Relaxed structures: SrCaO2

The Sr and Ca atoms of SrCaO2 were arranged in different patterns on the sites that they share. All patterns used one cell of 16 atoms with 8 of these sites, and the atoms and the lattice relaxed.

SrCaO2 (P-3m1), P-3m1 order with 25% unlike pairs, relaxed in HSE06:
{"group": "P-3m1", "cell": {"a": 3.427, "c": 12.026}, "sites": [["Ca", "2d", "1/3", "2/3", 0.6199], ["O", "1a", 0, 0, 0], ["O", "1b", 0, 0, 0.5], ["O", "2c", 0, 0, 0.2602], ["Sr", "2d", "1/3", "2/3", 0.1301]]}

SrCaO2 (P-3m1), P-3m1 order with 25% unlike pairs, relaxed in PBEsol:
{"group": "P-3m1", "cell": {"a": 3.404, "c": 11.948}, "sites": [["Ca", "2d", "1/3", "2/3", 0.6198], ["O", "1a", 0, 0, 0], ["O", "1b", 0, 0, 0.5], ["O", "2c", 0, 0, 0.2606], ["Sr", "2d", "1/3", "2/3", 0.1303]]}

SrCaO2 (P-3m1), P-3m1 order with 25% unlike pairs, relaxed in r2SCAN:
{"group": "P-3m1", "cell": {"a": 3.426, "c": 12.041}, "sites": [["Ca", "2d", "1/3", "2/3", 0.6197], ["O", "1a", 0, 0, 0], ["O", "1b", 0, 0, 0.5], ["O", "2c", 0, 0, 0.2608], ["Sr", "2d", "1/3", "2/3", 0.1303]]}

SrCaO2 (P-3m1), P-3m1 order with 38% unlike pairs, relaxed in HSE06:
{"group": "P-3m1", "cell": {"a": 3.427, "c": 24.05}, "sites": [["Ca", "2d", "1/3", "2/3", 0.56], ["Ca", "2d", "1/3", "2/3", 0.81], ["O", "1a", 0, 0, 0], ["O", "1b", 0, 0, 0.5], ["O", "2c", 0, 0, 0.1301], ["O", "2c", 0, 0, 0.2499], ["O", "2c", 0, 0, 0.3801], ["Sr", "2d", "1/3", "2/3", 0.0651], ["Sr", "2d", "1/3", "2/3", 0.315]]}

SrCaO2 (P-3m1), P-3m1 order with 38% unlike pairs, relaxed in PBEsol:
{"group": "P-3m1", "cell": {"a": 3.404, "c": 23.893}, "sites": [["Ca", "2d", "1/3", "2/3", 0.5599], ["Ca", "2d", "1/3", "2/3", 0.8099], ["O", "1a", 0, 0, 0], ["O", "1b", 0, 0, 0.5], ["O", "2c", 0, 0, 0.1303], ["O", "2c", 0, 0, 0.2498], ["O", "2c", 0, 0, 0.3803], ["Sr", "2d", "1/3", "2/3", 0.0651], ["Sr", "2d", "1/3", "2/3", 0.3151]]}

SrCaO2 (P-3m1), P-3m1 order with 38% unlike pairs, relaxed in r2SCAN:
{"group": "P-3m1", "cell": {"a": 3.426, "c": 24.08}, "sites": [["Ca", "2d", "1/3", "2/3", 0.5598], ["Ca", "2d", "1/3", "2/3", 0.8099], ["O", "1a", 0, 0, 0], ["O", "1b", 0, 0, 0.5], ["O", "2c", 0, 0, 0.1304], ["O", "2c", 0, 0, 0.2498], ["O", "2c", 0, 0, 0.3804], ["Sr", "2d", "1/3", "2/3", 0.0652], ["Sr", "2d", "1/3", "2/3", 0.3151]]}

SrCaO2 (P-3m1), P-3m1 order with 12% unlike pairs, relaxed in HSE06:
{"group": "P-3m1", "cell": {"a": 3.427, "c": 24.055}, "sites": [["Ca", "2d", "1/3", "2/3", 0.06], ["Ca", "2d", "1/3", "2/3", 0.82], ["O", "1a", 0, 0, 0], ["O", "1b", 0, 0, 0.5], ["O", "2c", 0, 0, 0.12], ["O", "2c", 0, 0, 0.2399], ["O", "2c", 0, 0, 0.37], ["Sr", "2d", "1/3", "2/3", 0.305], ["Sr", "2d", "1/3", "2/3", 0.565]]}

SrCaO2 (P-3m1), P-3m1 order with 12% unlike pairs, relaxed in PBEsol:
{"group": "P-3m1", "cell": {"a": 3.404, "c": 23.899}, "sites": [["Ca", "2d", "1/3", "2/3", 0.0599], ["Ca", "2d", "1/3", "2/3", 0.8202], ["O", "1a", 0, 0, 0], ["O", "1b", 0, 0, 0.5], ["O", "2c", 0, 0, 0.1199], ["O", "2c", 0, 0, 0.2396], ["O", "2c", 0, 0, 0.3699], ["Sr", "2d", "1/3", "2/3", 0.3047], ["Sr", "2d", "1/3", "2/3", 0.5651]]}

SrCaO2 (P-3m1), P-3m1 order with 12% unlike pairs, relaxed in r2SCAN:
{"group": "P-3m1", "cell": {"a": 3.426, "c": 24.086}, "sites": [["Ca", "2d", "1/3", "2/3", 0.0599], ["Ca", "2d", "1/3", "2/3", 0.8204], ["O", "1a", 0, 0, 0], ["O", "1b", 0, 0, 0.5], ["O", "2c", 0, 0, 0.1198], ["O", "2c", 0, 0, 0.2394], ["O", "2c", 0, 0, 0.3698], ["Sr", "2d", "1/3", "2/3", 0.3046], ["Sr", "2d", "1/3", "2/3", 0.5651]]}

SrCaO2 (P-3m1), relaxed in HSE06:
{"group": "P-3m1", "cell": {"a": 3.427, "c": 24.055}, "sites": [["Ca", "2d", "1/3", "2/3", 0.44], ["Ca", "2d", "1/3", "2/3", 0.68], ["O", "1a", 0, 0, 0], ["O", "1b", 0, 0, 0.5], ["O", "2c", 0, 0, 0.13], ["O", "2c", 0, 0, 0.2601], ["O", "2c", 0, 0, 0.38], ["Sr", "2d", "1/3", "2/3", 0.195], ["Sr", "2d", "1/3", "2/3", 0.935]]}

SrCaO2 (P-3m1), relaxed in PBEsol:
{"group": "P-3m1", "cell": {"a": 3.404, "c": 23.899}, "sites": [["Ca", "2d", "1/3", "2/3", 0.4401], ["Ca", "2d", "1/3", "2/3", 0.6798], ["O", "1a", 0, 0, 0], ["O", "1b", 0, 0, 0.5], ["O", "2c", 0, 0, 0.1301], ["O", "2c", 0, 0, 0.2604], ["O", "2c", 0, 0, 0.3801], ["Sr", "2d", "1/3", "2/3", 0.1953], ["Sr", "2d", "1/3", "2/3", 0.9349]]}

SrCaO2 (P-3m1), relaxed in r2SCAN:
{"group": "P-3m1", "cell": {"a": 3.426, "c": 24.085}, "sites": [["Ca", "2d", "1/3", "2/3", 0.4401], ["Ca", "2d", "1/3", "2/3", 0.6796], ["O", "1a", 0, 0, 0], ["O", "1b", 0, 0, 0.5], ["O", "2c", 0, 0, 0.1302], ["O", "2c", 0, 0, 0.2606], ["O", "2c", 0, 0, 0.3802], ["Sr", "2d", "1/3", "2/3", 0.1954], ["Sr", "2d", "1/3", "2/3", 0.9349]]}
